Relaxed structures: CdTe

In CdTe, a fraction x of the Te atoms was replaced by Se. Every composition used one cell of 8 atoms with 4 of these sites, and the atoms and the lattice relaxed.

CdTe (F-43m), relaxed in OFR2 (VASP):
{"group": "F-43m", "cell": {"a": 6.494}, "sites": [["Cd", "4a", 0, 0, 0], ["Te", "4c", 0.25, 0.25, 0.25]]}

Cd4Te3Se (P-43m), relaxed in r2SCAN (VASP):
{"group": "P-43m", "cell": {"a": 6.453}, "sites": [["Cd", "4e", 0.2412, 0.2412, 0.7588], ["Se", "1a", 0, 0, 0], ["Te", "3c", 0, 0.5, 0.5]]}

Cd4Te3Se (P-43m), relaxed in LDA (GPAW):
{"group": "P-43m", "cell": {"a": 6.29}, "sites": [["Cd", "4e", 0.2415, 0.2415, 0.7585], ["Se", "1a", 0, 0, 0], ["Te", "3c", 0, 0.5, 0.5]]}

Cd4Te3Se (P-43m), relaxed in OFR2 (VASP):
{"group": "P-43m", "cell": {"a": 6.391}, "sites": [["Cd", "4e", 0.2412, 0.2412, 0.7588], ["Se", "1a", 0, 0, 0], ["Te", "3c", 0, 0.5, 0.5]]}

Cd2TeSe (P-4m2), relaxed in r2SCAN (VASP):
{"group": "P-4m2", "cell": {"a": 4.496, "c": 6.328}, "sites": [["Cd", "2g", 0, 0.5, 0.2676], ["Se", "1c", 0.5, 0.5, 0.5], ["Te", "1a", 0, 0, 0]]}

Cd2TeSe (P-4m2), relaxed in OFR2 (VASP):
{"group": "P-4m2", "cell": {"a": 4.454, "c": 6.27}, "sites": [["Cd", "2g", 0, 0.5, 0.2673], ["Se", "1c", 0.5, 0.5, 0.5], ["Te", "1a", 0, 0, 0]]}

Cd4TeSe3 (P-43m), relaxed in r2SCAN (VASP):
{"group": "P-43m", "cell": {"a": 6.244}, "sites": [["Cd", "4e", 0.2414, 0.2414, 0.2414], ["Se", "3d", 0, 0, 0.5], ["Te", "1b", 0.5, 0.5, 0.5]]}

Cd4TeSe3 (P-43m), relaxed in LDA (GPAW):
{"group": "P-43m", "cell": {"a": 6.096}, "sites": [["Cd", "4e", 0.2417, 0.2417, 0.2417], ["Se", "3d", 0, 0, 0.5], ["Te", "1b", 0.5, 0.5, 0.5]]}

Cd4TeSe3 (P-43m), relaxed in OFR2 (VASP):
{"group": "P-43m", "cell": {"a": 6.19}, "sites": [["Cd", "4e", 0.2414, 0.2414, 0.2414], ["Se", "3d", 0, 0, 0.5], ["Te", "1b", 0.5, 0.5, 0.5]]}
